Computed properties of NaAgAuAs (Amm2)

This crystal was built from Na2AuSb (Cmcm) by replacing Sb by As, then making a 1 + 1 superlattice of Na and Ag (001) planes.

Method
The geometry is from PBE (VASP, 450 eV cutoff) under symmetry constraints. Single-point runs followed with r2SCAN (VASP). Values from the machine-learned potential PET-OMAD-S follow a separate relaxation.

Computing times, on virtual CPUs of a shared server
Method | k-points | One run
PBE (VASP) | 7×7×6 | 3.9 min on 1 CPU
r2SCAN (VASP) | 7×7×6 | 6.6 min on 2 CPUs
PET-OMAD-S | n/a | under 1 s on 1 CPU
One run is the wall time to compute the 8-atom cell from scratch, at fixed geometry with those k-points, plus any analysis of its bands, orbitals and charges, which differs between methods.

The density of states is a broadened average over interpolated bands, and can be 20% or more from the value at the Fermi level itself.

Structure
{"space_group": "Amm2 (No. 38)", "abc_angstrom": [5.699, 8.427, 6.846], "angles": [90, 90, 90], "sites": [["Ag", "4e", 0.5, 0.1824, 0.1627], ["Na", "4d", 0, 0.3159, 0.34], ["As", "2a", 0, 0, 0.1922], ["As", "2b", 0.5, 0, 0.8089], ["Au", "4c", 0.2512, 0, 0.4967]]}

Properties
Property | Method and value
Formation energy (eV/atom) | PBE gives −0.204, PET-OMAD-S gives −0.154
Volume per atom (Å³) | PBE gives 20.55, PET-OMAD-S gives 19.38
Density of states within 0.4 eV of E_F (states/eV per atom) | PBE gives 0.14, r2SCAN gives 0.10

It has no band gap in PBE, and the states at the Fermi level are mainly Au d and As p.

Stability
At 0 K, PET-OMAD-S finds it unstable, with imaginary vibration at the zone centre (down to 42i cm⁻¹).